Relaxed structures: Ca4Bi2O

In Ca4Bi2O, a fraction x of the O atoms was replaced by S. Every composition used one cell of 14 atoms with 2 of these sites, and the atoms and the lattice relaxed.

Ca8Bi4SO (Cmmm), relaxed in PBEsol+D3(BJ) (SIESTA):
{"group": "Cmmm", "cell": {"a": 6.812, "b": 16.266, "c": 6.811}, "sites": [["Bi", "4i", 0, 0.1382, 0], ["Bi", "4j", 0, 0.3601, 0.5], ["Ca", "4i", 0, 0.3295, 0], ["Ca", "4j", 0, 0.1672, 0.5], ["Ca", "8o", 0.2338, 0, 0.2663], ["O", "2d", 0, 0, 0.5], ["S", "2b", 0, 0.5, 0]]}

Ca4Bi2S (Fmmm), relaxed in PBEsol (VASP):
{"group": "Fmmm", "cell": {"a": 7.258, "b": 7.26, "c": 16.465}, "sites": [["Bi", "8i", 0, 0, 0.1356], ["Ca", "8e", 0.25, 0.25, 0], ["Ca", "8i", 0, 0, 0.3266], ["S", "4b", 0, 0, 0.5]]}

Ca4Bi2S (Fmmm), relaxed in PBEsol+D3(BJ) (SIESTA):
{"group": "Fmmm", "cell": {"a": 7.139, "b": 7.14, "c": 16.269}, "sites": [["Bi", "8i", 0, 0, 0.1361], ["Ca", "8e", 0.25, 0.25, 0], ["Ca", "8i", 0, 0, 0.3267], ["S", "4b", 0, 0, 0.5]]}
